Relaxed structures: K2SnBr6

In K2SnBr6, every Br atom was replaced by Cl or I. Each began in the structure of K2SnBr6, and the atoms and the lattice relaxed within its symmetry.

K2SnCl6 (P4/mnc), held on the lattice of K2SnBr6, relaxed in PBE (VASP):
{"group": "P4/mnc", "cell": {"a": 7.551, "c": 11.211}, "sites": [["Cl", "4e", 0, 0, 0.2222], ["Cl", "8h", 0.1506, 0.7081, 0], ["K", "4d", 0, 0.5, 0.25], ["Sn", "2a", 0, 0, 0]]}
